Relaxed structures: V2AlC

A uniaxial stress strained V2AlC along [1-100]. Positive strain is tensile. The atoms and the rest of the lattice relaxed, so that the only stress is the imposed one.

V2AlC (P63/mmc), relaxed in optB88-vdW (VASP):
{"group": "P6_3/mmc", "cell": {"a": 2.912, "c": 13.084}, "sites": [["Al", "2c", "1/3", "2/3", 0.25], ["C", "2a", 0, 0, 0], ["V", "4f", "1/3", "2/3", 0.5858]]}

V2AlC (P63/mmc), relaxed in SCAN+rVV10 (VASP):
{"group": "P6_3/mmc", "cell": {"a": 2.876, "c": 13.059}, "sites": [["Al", "2c", "1/3", "2/3", 0.25], ["C", "2a", 0, 0, 0], ["V", "4f", "1/3", "2/3", 0.5864]]}

V2AlC (P63/mmc), +1.5% uniaxial strain along [1-100], relaxed in r2SCAN (our DFT code):
{"group": "Cmcm", "cell": {"a": 2.88, "b": 5.074, "c": 13.063}, "sites": [["Al", "4c", 0, 0.3368, 0.25], ["C", "4a", 0, 0, 0], ["V", "8f", 0, 0.3327, 0.5853]]}

V2AlC (P63/mmc), +1.5% uniaxial strain along [1-100], relaxed in PBEsol (our DFT code):
{"group": "Cmcm", "cell": {"a": 2.873, "b": 5.06, "c": 12.97}, "sites": [["Al", "4c", 0, 0.3367, 0.25], ["C", "4a", 0, 0, 0], ["V", "8f", 0, 0.3326, 0.5849]]}

V2AlC (P63/mmc), +1.5% uniaxial strain along [1-100], relaxed in SCAN+rVV10 (VASP):
{"group": "Cmcm", "cell": {"a": 2.87, "b": 5.056, "c": 13.019}, "sites": [["Al", "4c", 0, 0.3362, 0.25], ["C", "4a", 0, 0, 0], ["V", "8f", 0, 0.3333, 0.5862]]}

V2AlC (P63/mmc), +1.5% uniaxial strain along [1-100], relaxed in HSE06 (our DFT code):
{"group": "Cmcm", "cell": {"a": 2.859, "b": 5.036, "c": 12.962}, "sites": [["Al", "4c", 0, 0.3367, 0.25], ["C", "4a", 0, 0, 0], ["V", "8f", 0, 0.3328, 0.5854]]}

V2AlC (P63/mmc), +1.5% uniaxial strain along [1-100], relaxed in optB88-vdW (SIESTA):
{"group": "Cmcm", "cell": {"a": 2.914, "b": 5.132, "c": 13.131}, "sites": [["Al", "4c", 0, 0.3364, 0.25], ["C", "4a", 0, 0, 0], ["V", "8f", 0, 0.3326, 0.5851]]}

V2AlC (P63/mmc), +3% uniaxial strain along [1-100], relaxed in r2SCAN (our DFT code):
{"group": "Cmcm", "cell": {"a": 2.874, "b": 5.149, "c": 13.011}, "sites": [["Al", "4c", 0, 0.3397, 0.25], ["C", "4a", 0, 0, 0], ["V", "8f", 0, 0.3323, 0.5851]]}

V2AlC (P63/mmc), +3% uniaxial strain along [1-100], relaxed in PBEsol (our DFT code):
{"group": "Cmcm", "cell": {"a": 2.868, "b": 5.135, "c": 12.915}, "sites": [["Al", "4c", 0, 0.3396, 0.25], ["C", "4a", 0, 0, 0], ["V", "8f", 0, 0.332, 0.5847]]}

V2AlC (P63/mmc), +3% uniaxial strain along [1-100], relaxed in SCAN+rVV10 (VASP):
{"group": "Cmcm", "cell": {"a": 2.862, "b": 5.131, "c": 12.971}, "sites": [["Al", "4c", 0, 0.3395, 0.25], ["C", "4a", 0, 0, 0], ["V", "8f", 0, 0.3322, 0.5855]]}

V2AlC (P63/mmc), +3% uniaxial strain along [1-100], relaxed in HSE06 (our DFT code):
{"group": "Cmcm", "cell": {"a": 2.85, "b": 5.111, "c": 12.913}, "sites": [["Al", "4c", 0, 0.3398, 0.25], ["C", "4a", 0, 0, 0], ["V", "8f", 0, 0.3326, 0.5853]]}

V2AlC (P63/mmc), +3% uniaxial strain along [1-100], relaxed in optB88-vdW (SIESTA):
{"group": "Cmcm", "cell": {"a": 2.909, "b": 5.208, "c": 13.076}, "sites": [["Al", "4c", 0, 0.3389, 0.25], ["C", "4a", 0, 0, 0], ["V", "8f", 0, 0.3322, 0.5849]]}

V2AlC (P63/mmc), +4.5% uniaxial strain along [1-100], relaxed in r2SCAN (our DFT code):
{"group": "Cmcm", "cell": {"a": 2.868, "b": 5.224, "c": 12.959}, "sites": [["Al", "4c", 0, 0.3422, 0.25], ["C", "4a", 0, 0, 0], ["V", "8f", 0, 0.3321, 0.5849]]}

V2AlC (P63/mmc), +4.5% uniaxial strain along [1-100], relaxed in PBEsol (our DFT code):
{"group": "Cmcm", "cell": {"a": 2.864, "b": 5.21, "c": 12.858}, "sites": [["Al", "4c", 0, 0.3419, 0.25], ["C", "4a", 0, 0, 0], ["V", "8f", 0, 0.3318, 0.5844]]}

V2AlC (P63/mmc), +4.5% uniaxial strain along [1-100], relaxed in optB88-vdW (VASP):
{"group": "Cmcm", "cell": {"a": 2.899, "b": 5.271, "c": 12.908}, "sites": [["Al", "4c", 0, 0.3411, 0.25], ["C", "4a", 0, 0, 0], ["V", "8f", 0, 0.3319, 0.5851]]}

V2AlC (P63/mmc), +4.5% uniaxial strain along [1-100], relaxed in SCAN+rVV10 (VASP):
{"group": "Cmcm", "cell": {"a": 2.86, "b": 5.206, "c": 12.909}, "sites": [["Al", "4c", 0, 0.3435, 0.25], ["C", "4a", 0, 0, 0], ["V", "8f", 0, 0.3301, 0.5854]]}

V2AlC (P63/mmc), +4.5% uniaxial strain along [1-100], relaxed in HISS (our DFT code):
{"group": "Cmcm", "cell": {"a": 2.813, "b": 5.145, "c": 12.831}, "sites": [["Al", "4c", 0, 0.3453, 0.25], ["C", "4a", 0, 0, 0], ["V", "8f", 0, 0.3317, 0.5857]]}

V2AlC (P63/mmc), +4.5% uniaxial strain along [1-100], relaxed in HSE06 (our DFT code):
{"group": "Cmcm", "cell": {"a": 2.841, "b": 5.185, "c": 12.864}, "sites": [["Al", "4c", 0, 0.3425, 0.25], ["C", "4a", 0, 0, 0], ["V", "8f", 0, 0.3326, 0.5852]]}

V2AlC (P63/mmc), +4.5% uniaxial strain along [1-100], other dimensions held, relaxed in r2SCAN (our DFT code):
{"group": "Cmcm", "cell": {"a": 2.886, "b": 5.224, "c": 13.115}, "sites": [["Al", "4c", 0, 0.3406, 0.25], ["C", "4a", 0, 0, 0], ["V", "8f", 0, 0.3323, 0.5842]]}

V2AlC (P63/mmc), +4.5% uniaxial strain along [1-100], other dimensions held, relaxed in PBEsol (our DFT code):
{"group": "Cmcm", "cell": {"a": 2.878, "b": 5.21, "c": 13.024}, "sites": [["Al", "4c", 0, 0.3406, 0.25], ["C", "4a", 0, 0, 0], ["V", "8f", 0, 0.3319, 0.5838]]}

V2AlC (P63/mmc), +4.5% uniaxial strain along [1-100], other dimensions held, relaxed in SCAN+rVV10 (VASP):
{"group": "Cmcm", "cell": {"a": 2.876, "b": 5.206, "c": 13.062}, "sites": [["Al", "4c", 0, 0.3425, 0.25], ["C", "4a", 0, 0, 0], ["V", "8f", 0, 0.33, 0.5852]]}

V2AlC (P63/mmc), +4.5% uniaxial strain along [1-100], other dimensions held, relaxed in HSE06 (our DFT code):
{"group": "Cmcm", "cell": {"a": 2.865, "b": 5.185, "c": 13.021}, "sites": [["Al", "4c", 0, 0.3406, 0.25], ["C", "4a", 0, 0, 0], ["V", "8f", 0, 0.333, 0.5841]]}

V2AlC (P63/mmc), +4.5% uniaxial strain along [1-100], other dimensions held, relaxed in optB88-vdW (SIESTA):
{"group": "Cmcm", "cell": {"a": 2.919, "b": 5.284, "c": 13.186}, "sites": [["Al", "4c", 0, 0.3397, 0.25], ["C", "4a", 0, 0, 0], ["V", "8f", 0, 0.3321, 0.5839]]}
